Monoclinic Pt4GeSi3 from first principles

The starting structure is that of PtSi (Pnma), with 1/4 of the Si replaced by Ge in one ordered arrangement.

Method
Structure relaxed by r2SCAN in the program VASP. Relaxed separately: the machine-learned potential PET-OMAD-S.

Computing times, on virtual CPUs of a shared server
Method | k-points | One run
r2SCAN (VASP) | 4×9×4 | not given
r2SCAN (GPAW) | 4×9×4 | 5.4 min on 8 CPUs
TPSS (VASP) | 4×9×4 | not given
PET-OMAD-S | n/a | under 1 s on 1 CPU
One run is the wall time to compute the 16-atom cell from scratch, at fixed geometry with those k-points, plus any analysis of its bands, orbitals and charges, which differs between methods.

The density of states is a broadened average over interpolated bands, and can be 20% or more from the value at the Fermi level itself.

Structure
data_Pt4GeSi3
_symmetry_space_group_name_H-M 'P21/m'
_symmetry_Int_Tables_number 11
_cell_length_a 8.247
_cell_length_b 3.624
_cell_length_c 8.282
_cell_angle_alpha 90
_cell_angle_beta 93.39
_cell_angle_gamma 90
loop_
_atom_site_label
_atom_site_fract_x
_atom_site_fract_y
_atom_site_fract_z
Si1 0.049 0.25 0.1314
Si2 0.5502 0.25 0.6303
Si3 0.6288 0.25 0.0488
Ge1 0.136 0.25 0.547
Pt1 0.6425 0.25 0.3421
Pt2 0.1492 0.25 0.8498
Pt3 0.1604 0.75 0.3357
Pt4 0.3445 0.25 0.1436

Stability
At 0 K, PET-OMAD-S finds no imaginary vibration in a supercell of 32 atoms.

Properties
Property | Method and value
Formation energy (eV/atom) | r2SCAN gives −0.639, PET-OMAD-S gives −0.684
Bulk modulus (GPa) | PET-OMAD-S gives 179
Density of states within 0.4 eV of E_F (states/eV per atom) | r2SCAN gives 0.25